Nb2S5 (Pbam)

This crystal was built from Ta2O5 (P2/m) by replacing Ta by Nb, then replacing O by S, then relaxing it anew from a structure of space group Pbam.

Method
We optimised the atoms and lattice with plane-wave PBE in our DFT code, keeping the symmetry. We then ran the hybrid HSEsol (our DFT code) on the result. For comparison we relaxed it with the machine-learned potential PET-MAD-S 1.6.

Computing times, on virtual CPUs of a shared Intel Xeon (Granite Rapids) server
Method | k-points | One run
PBE (our DFT code) | 3×2×6 | 80 s on 1 CPU
rSCAN (VASP) | 3×2×6 | not given
HSEsol (our DFT code) | 2×1×3 | 3.1 min on 1 CPU
PET-MAD-S 1.6 | n/a | under 1 s on 1 CPU
One run is the wall time to compute the 14-atom cell from scratch, at fixed geometry with those k-points, plus any analysis of its bands, orbitals and charges, which differs between methods.

An atom moved by 1.9 Å as the cell relaxed, so its bonds may not be those that it was built with. The cell's proportions changed by 44% as it relaxed. The HSEsol k-mesh misses a band edge, which was reached by a step of 0.44 eV along the PBE bands. The formation energy's elemental references include the S8 molecule.

Structure
The crystal is orthorhombic (Pbam). Its primitive cell in POSCAR format:
Nb2S5
1.0
6.2568 0 0
0 15.6315 0
0 0 4.0502
S Nb
10 4
Direct
0.3065 0.8731 0
0.6935 0.1269 0
0.8065 0.6269 0
0.1935 0.3731 0
0.2932 0.7058 0.5
0.7068 0.2942 0.5
0.7932 0.7942 0.5
0.2068 0.2058 0.5
0 0 0.5
0.5 0.5 0.5
0.1155 0.8569 0.5
0.8845 0.1431 0.5
0.6155 0.6431 0.5
0.3845 0.3569 0.5

Stability
At 0 K, PBE finds almost no stiffness against one strain.

Properties
Method | Band gap (eV) | Formation energy (eV/atom) | Volume per atom (Å³) | Bulk modulus (GPa)
PBE | 0.32 | −0.653 | 28.29 | n/a
HSEsol | 0.76 | n/a | n/a | n/a
PET-MAD-S 1.6 | n/a | −0.780 | 27.53 | 16

In PBE the valence edge is mainly S p; the conduction edge is mainly Nb d. The tight-binding model GFN1-xTB has no result, as it relaxes the crystal to another structure.